Relaxed structures: SrMgAl3

One point defect at a time was put into SrMgAl3: Al vacancy (4-fold site); Mg-on-Al antisite (4-fold site); Mg interstitial. The perfect cell has 45 atoms. Its lattice was held, and the atoms relaxed.

A neutral Al vacancy (4-fold site) in SrMgAl3 (I-4m2), 45-atom cell, relaxed in r2SCAN:
{"group": "I-4m2", "cell": {"a": 13.426, "c": 11.777}, "sites": [["Al", "4f", 0, 0.5, 0.639], ["Al", "8g", 0.1671, 0.1671, 0], ["Al", "8i", 0, 0.1675, 0.861], ["Al", "8i", 0, 0.1729, 0.6409], ["Al", "8i", 0, 0.3342, 0.5], ["Al", "16j", 0.1665, 0.3333, 0.1389], ["Mg", "2a", 0, 0, 0], ["Mg", "8g", 0.1651, 0.1651, 0.5], ["Mg", "8i", 0, 0.3342, 0.0009], ["Sr", "2c", 0, 0.5, 0.25], ["Sr", "8h", 0.1665, 0.3335, 0.75], ["Sr", "8i", 0, 0.1658, 0.2511]]}

A neutral Al vacancy (4-fold site) in SrMgAl3 (I-4m2), 45-atom cell, relaxed in PBEsol:
{"group": "I-4m2", "cell": {"a": 13.312, "c": 11.718}, "sites": [["Al", "4f", 0, 0.5, 0.6395], ["Al", "8g", 0.1672, 0.1672, 0], ["Al", "8i", 0, 0.1676, 0.8607], ["Al", "8i", 0, 0.1696, 0.6409], ["Al", "8i", 0, 0.3334, 0.5003], ["Al", "16j", 0.1664, 0.3332, 0.3607], ["Mg", "2a", 0, 0, 0], ["Mg", "8g", 0.1648, 0.1648, 0.5], ["Mg", "8i", 0, 0.3343, 0.0009], ["Sr", "2c", 0, 0.5, 0.25], ["Sr", "8h", 0.1666, 0.3334, 0.75], ["Sr", "8i", 0, 0.1666, 0.2492]]}

A neutral Mg-on-Al antisite (4-fold site) in SrMgAl3 (I-4m2), 45-atom cell, relaxed in r2SCAN:
{"group": "I-4m2", "cell": {"a": 13.426, "c": 11.777}, "sites": [["Al", "4f", 0, 0.5, 0.639], ["Al", "8g", 0.1675, 0.1675, 0], ["Al", "8i", 0, 0.1682, 0.8632], ["Al", "8i", 0, 0.1712, 0.6427], ["Al", "8i", 0, 0.3334, 0.5004], ["Al", "16j", 0.1664, 0.333, 0.3609], ["Mg", "2a", 0, 0, 0], ["Mg", "2b", 0, 0, 0.5], ["Mg", "8g", 0.1659, 0.8341, 0.5], ["Mg", "8i", 0, 0.3349, 0.0015], ["Sr", "2c", 0, 0.5, 0.25], ["Sr", "8h", 0.1662, 0.3338, 0.75], ["Sr", "8i", 0, 0.1662, 0.2473]]}

A neutral Mg-on-Al antisite (4-fold site) in SrMgAl3 (I-4m2), 45-atom cell, relaxed in PBEsol:
{"group": "I-4m2", "cell": {"a": 13.312, "c": 11.718}, "sites": [["Al", "4f", 0, 0.5, 0.6395], ["Al", "8g", 0.1675, 0.1675, 0], ["Al", "8i", 0, 0.1683, 0.8628], ["Al", "8i", 0, 0.1712, 0.6432], ["Al", "8i", 0, 0.3334, 0.5002], ["Al", "16j", 0.1664, 0.3329, 0.3604], ["Mg", "2a", 0, 0, 0], ["Mg", "2b", 0, 0, 0.5], ["Mg", "8g", 0.1659, 0.1659, 0.5], ["Mg", "8i", 0, 0.3349, 0.0015], ["Sr", "2c", 0, 0.5, 0.25], ["Sr", "8h", 0.1662, 0.3338, 0.75], ["Sr", "8i", 0, 0.1663, 0.247]]}

A neutral Mg interstitial in SrMgAl3 (I-4m2), 45-atom cell, relaxed in r2SCAN:
{"group": "Imm2", "cell": {"a": 13.426, "b": 13.426, "c": 11.777}, "sites": [["Al", "2a", 0, 0, 0.7277], ["Al", "2a", 0, 0, 0.9482], ["Al", "2b", 0, 0.5, 0.5807], ["Al", "4c", 0.1579, 0.5, 0.2263], ["Al", "4c", 0.1638, 0.5, 0.4438], ["Al", "4c", 0.1742, 0, 0.0743], ["Al", "4d", 0, 0.1798, 0.5937], ["Al", "4d", 0, 0.3389, 0.9396], ["Al", "4d", 0, 0.3404, 0.7229], ["Al", "8e", 0.1578, 0.1581, 0.4406], ["Al", "8e", 0.1673, 0.337, 0.0793], ["Al", "8e", 0.1674, 0.1691, 0.2144], ["Mg", "2a", 0, 0, 0.4958], ["Mg", "2b", 0, 0.5, 0.0808], ["Mg", "4c", 0.1825, 0, 0.5965], ["Mg", "4d", 0, 0.1775, 0.0731], ["Mg", "8e", 0.1643, 0.3302, 0.5787], ["Sr", "2a", 0, 0, 0.2554], ["Sr", "4c", 0.1705, 0.5, 0.8281], ["Sr", "4d", 0, 0.3309, 0.3308], ["Sr", "8e", 0.169, 0.1692, 0.8337]]}

A neutral Mg interstitial in SrMgAl3 (I-4m2), 45-atom cell, relaxed in PBEsol:
{"group": "Imm2", "cell": {"a": 13.312, "b": 13.312, "c": 11.718}, "sites": [["Al", "2a", 0, 0, 0.7281], ["Al", "2a", 0, 0, 0.9482], ["Al", "2b", 0, 0.5, 0.5801], ["Al", "4c", 0.1567, 0.5, 0.227], ["Al", "4c", 0.1638, 0.5, 0.4434], ["Al", "4c", 0.1743, 0, 0.0743], ["Al", "4d", 0, 0.1794, 0.5958], ["Al", "4d", 0, 0.3393, 0.9389], ["Al", "4d", 0, 0.3415, 0.7233], ["Al", "8e", 0.1572, 0.1573, 0.4401], ["Al", "8e", 0.1674, 0.1693, 0.2149], ["Al", "8e", 0.1675, 0.3371, 0.0788], ["Mg", "2a", 0, 0, 0.4929], ["Mg", "2b", 0, 0.5, 0.0803], ["Mg", "4c", 0.1823, 0, 0.5985], ["Mg", "4d", 0, 0.1778, 0.0726], ["Mg", "8e", 0.1645, 0.3297, 0.5783], ["Sr", "2a", 0, 0, 0.2532], ["Sr", "4c", 0.1709, 0.5, 0.8284], ["Sr", "4d", 0, 0.3305, 0.3313], ["Sr", "8e", 0.169, 0.1694, 0.8337]]}
